Relaxed structures: GaAlBN3

In GaAlBN3, one B atom in 6 was replaced by Si, Zn or Ge. All runs used one cell of 36 atoms, in which the atoms and the lattice relaxed.

Si substituting for B in GaAlBN3 (P21), 1 in 6, relaxed in PBEsol:
36
Lattice="-2.5912 4.8012 -4.4692 -5.1846 -4.7958 0.007 -2.6003 4.7979 4.4709" pbc="T T T"
Ga -5.987 0.017 -2.981
N -5.783 2.838 -3.016
B -4.265 2.413 -2.916
N -4.169 0.757 -2.801
N -4.165 5.446 -2.813
N -3.599 3.14 -1.653
B -3.5 0.022 -1.547
Ga -6.961 2.376 -1.502
Ga -1.795 2.411 -1.524
N -8.78 3.249 -1.537
B -3.49 4.756 -1.53
N -7.156 0.413 -1.443
N -7.164 5.263 -1.441
N -4.259 0.511 -0.223
N -4.265 5.294 -0.239
Al -4.26 -2.387 -0.053
Al -4.342 2.399 -0.084
Al -0.864 -0.041 0.026
Al -4.298 7.185 -0.011
N -6.057 -1.839 0.131
Al -6.074 0.06 0.05
Al -6.085 4.8 0.055
N -6.135 2.898 0.215
N -6.103 7.683 0.236
N -3.341 2.868 1.448
Ga -3.44 -0.032 1.494
N -8.4 2.849 1.464
Ga -3.411 4.846 1.478
B -6.871 2.429 1.552
Si -1.661 2.397 1.557
N -6.771 0.772 1.679
N -6.196 3.174 2.804
B -6.101 0.072 2.967
Ga -4.417 2.403 3.02
N -4.558 5.251 3.021
N -6.86 0.531 4.263

Zn substituting for B in GaAlBN3 (P21), 1 in 6, spin-polarized, relaxed in r2SCAN:
36
Lattice="-2.5794 4.8476 -4.4688 -5.1706 -4.8456 0.0089 -2.5927 4.8452 4.474" pbc="T T T"
Ga -5.973 0.001 -2.975
N -5.814 2.842 -3.004
B -4.259 2.425 -2.913
N -4.166 0.75 -2.801
N -4.17 5.309 -2.813
N -3.567 3.125 -1.631
B -3.482 0.042 -1.533
N -7.13 0.465 -1.461
Ga -6.95 2.412 -1.472
Ga -1.772 2.413 -1.506
B -3.492 4.778 -1.547
N -8.641 3.333 -1.434
N -7.093 5.345 -1.437
N -4.231 0.54 -0.199
N -4.252 5.364 -0.231
Al -4.255 -2.417 -0.08
Al -4.324 2.419 -0.063
N -5.965 -1.781 -0.012
Al -0.867 -0.066 0.041
Al -6.046 0.052 0.039
Al -4.279 7.249 -0.037
Al -6.052 4.851 0.068
N -6.114 2.944 0.211
N -6.082 7.74 0.221
Ga -3.418 -0.055 1.491
Zn -1.682 2.372 1.536
B -6.859 2.461 1.549
N -8.397 2.88 1.459
N -3.499 3.003 1.465
Ga -3.41 4.899 1.487
N -6.753 0.767 1.674
N -6.176 3.205 2.811
B -6.042 0.058 3.001
Ga -4.407 2.43 3.011
N -4.532 5.316 3.042
N -6.845 0.551 4.289

Zn substituting for B in GaAlBN3 (P21), 1 in 6, spin-polarized, relaxed in PBEsol:
36
Lattice="-2.5796 4.8425 -4.4706 -5.1703 -4.8402 0.0089 -2.5915 4.8387 4.4735" pbc="T T T"
Ga -5.973 0 -2.977
N -5.806 2.836 -3
B -4.258 2.418 -2.911
N -4.167 0.756 -2.795
N -4.171 5.305 -2.81
N -3.566 3.126 -1.639
B -3.484 0.035 -1.537
N -7.138 0.461 -1.467
Ga -6.953 2.409 -1.474
Ga -1.773 2.409 -1.508
B -3.49 4.767 -1.548
N -8.641 3.338 -1.443
N -7.098 5.34 -1.443
N -4.225 0.532 -0.205
N -4.245 5.35 -0.24
Al -4.253 -2.409 -0.078
Al -4.321 2.416 -0.065
N -5.971 -1.78 -0.01
Al -0.868 -0.065 0.039
Al -6.049 0.058 0.039
Al -4.275 7.241 -0.044
Al -6.053 4.847 0.067
N -6.118 2.933 0.216
N -6.086 7.723 0.226
Ga -3.418 -0.054 1.49
Zn -1.678 2.367 1.54
N -8.389 2.873 1.459
N -3.492 2.999 1.467
Ga -3.407 4.896 1.485
B -6.856 2.453 1.553
N -6.751 0.777 1.684
N -6.176 3.21 2.804
B -6.043 0.062 2.996
Ga -4.406 2.429 3.012
N -4.538 5.306 3.037
N -6.839 0.547 4.284

Ge substituting for B in GaAlBN3 (P21), 1 in 6, spin-polarized, relaxed in r2SCAN:
36
Lattice="-2.5674 4.846 -4.4768 -5.1669 -4.8563 0.0075 -2.5803 4.8462 4.4844" pbc="T T T"
Ga -5.969 0.002 -2.983
N -5.756 2.867 -3.022
B -4.246 2.438 -2.928
N -4.156 0.738 -2.812
N -4.196 5.346 -2.822
N -3.565 3.13 -1.641
B -3.477 0.017 -1.544
N -7.125 0.418 -1.454
Ga -6.966 2.383 -1.546
Ga -1.776 2.409 -1.545
B -3.471 4.767 -1.534
N -8.738 3.365 -1.385
N -7.096 5.332 -1.43
N -4.231 0.527 -0.208
N -4.239 5.343 -0.221
Al -4.301 2.409 -0.063
Al -4.264 -2.397 -0.046
N -6.021 -1.764 -0.023
Al -0.861 -0.079 0.029
Al -6.049 0.092 0.029
Al -4.261 7.238 0.017
Al -6.05 4.818 0.065
N -6.096 2.913 0.196
N -6.053 7.742 0.229
Ga -3.454 -0.058 1.499
N -8.373 2.877 1.473
N -3.318 2.906 1.456
Ga -3.38 4.858 1.488
Ge -1.469 2.389 1.563
B -6.844 2.454 1.552
N -6.748 0.763 1.682
N -6.143 3.19 2.818
B -6.077 0.095 3.02
Ga -4.377 2.42 3.009
N -4.508 5.297 3.034
N -6.85 0.584 4.309
